Relaxed structures: Si2GeSn

In strained Si2GeSn, one Ge atom in 8 was replaced by P, As or Bi. All runs used one cell of 32 atoms, in which the atoms and the lattice normal to the strained plane relaxed.

P substituting for Ge in Si2GeSn (P-4m2), under +2.4% of biaxial strain in the (001) plane, 1 in 8, relaxed in LDA (VASP):
{"group": "I-42m", "cell": {"a": 11.722, "c": 11.15}, "sites": [["Ge", "2b", 0, 0, 0.5], ["Ge", "4c", 0, 0.5, 0], ["Ge", "8i", 0.2496, 0.2496, 0.0012], ["P", "2a", 0, 0, 0], ["Si", "8i", 0.1223, 0.1223, 0.8889], ["Si", "8i", 0.1253, 0.1253, 0.3855], ["Si", "16j", 0.1247, 0.3737, 0.6166], ["Sn", "16j", 0.0014, 0.2483, 0.2485]]}

As substituting for Ge in Si2GeSn (P-4m2), under +2.4% of biaxial strain in the (001) plane, 1 in 8, relaxed in LDA (VASP):
{"group": "I-42m", "cell": {"a": 11.722, "c": 11.218}, "sites": [["As", "2a", 0, 0, 0], ["Ge", "2b", 0, 0, 0.5], ["Ge", "4c", 0, 0.5, 0], ["Ge", "8i", 0.2488, 0.2488, 0.5011], ["Si", "8i", 0.1245, 0.1245, 0.385], ["Si", "8i", 0.1272, 0.1272, 0.8842], ["Si", "16j", 0.1246, 0.3744, 0.6157], ["Sn", "16j", 0.0013, 0.2498, 0.2496]]}

Bi substituting for Ge in Si2GeSn (P-4m2), under +2.4% of biaxial strain in the (001) plane, 1 in 8, relaxed in LDA (VASP):
{"group": "I-42m", "cell": {"a": 11.722, "c": 11.382}, "sites": [["Bi", "2a", 0, 0, 0], ["Ge", "2b", 0, 0, 0.5], ["Ge", "4c", 0, 0.5, 0], ["Ge", "8i", 0.2451, 0.2451, 0.501], ["Si", "8i", 0.1226, 0.1226, 0.3838], ["Si", "8i", 0.1383, 0.1383, 0.874], ["Si", "16j", 0.1242, 0.3757, 0.6139], ["Sn", "16j", 0.0013, 0.2531, 0.252]]}
